Crystal record: Mn3FeCo4B4 (Amm2)

Mn3FeCo4B4 was modelled from FeCoB (Fmmm; itself made from Fe2B by substitution) by replacing 75% of the Fe by Mn in an ordered pattern.

Method
PBEsol: plane-wave DFT, gave the structure
PET-OMat-S: machine-learned potential, relaxed for itself

Computing times, on virtual CPUs of a shared Intel Xeon (Granite Rapids) server
Method | k-points | One run
PBEsol | 7×6×6 | 2.1 min on 4 CPUs
PET-OMat-S | n/a | under 1 s on 1 CPU
One run is the wall time to compute the 12-atom cell from scratch, at fixed geometry with those k-points, plus any analysis of its bands, orbitals and charges, which differs between methods.

The formation energy's elemental references include antiferromagnetic fcc Mn. Bulk Mn3FeCo4B4 was computed with parallel spins. At its relaxed geometry under PBEsol, one antiparallel start ends about 45 meV per magnetic atom higher, and no other order was tried.

Structure
The crystal is orthorhombic (Amm2). Its primitive cell in POSCAR format:
Mn3FeCo4B4
1.0
-4.115 0 0
0 -3.4755 -3.5771
0 -3.4755 3.5771
B Mn Fe Co
4 3 1 4
Direct
0.7491 0.4996 0.9992
0.2509 0.9992 0.4996
0.2509 0.4996 0.9992
0.7491 0.9992 0.4996
0.5 0.3391 0.3391
0 0.8377 0.8377
0.5 0.6595 0.6595
0 0.1653 0.1653
0.5 0.8356 0.1648
0 0.3357 0.6646
0.5 0.1648 0.8356
0 0.6646 0.3357

Stability
At 0 K, PET-OMat-S finds no imaginary vibration at the zone centre. Its PBEsol energy of mixing from FeCoB and MnCoB in the Fmmm structure is −4 meV/atom.

Properties
Formation energy (eV/atom): PBEsol gives −0.374, PET-OMat-S gives −0.310
Spin moment per atom (μB): PBEsol gives 0.76
Volume per atom (Å³): PBEsol gives 8.53, PET-OMat-S gives 8.81
Bulk modulus (GPa): PET-OMat-S gives 207

It has no band gap in PBEsol, and the states at the Fermi level are mainly Co d and Mn d. r2SCAN in a DFT program has no result, as it didn't converge within the allowed steps.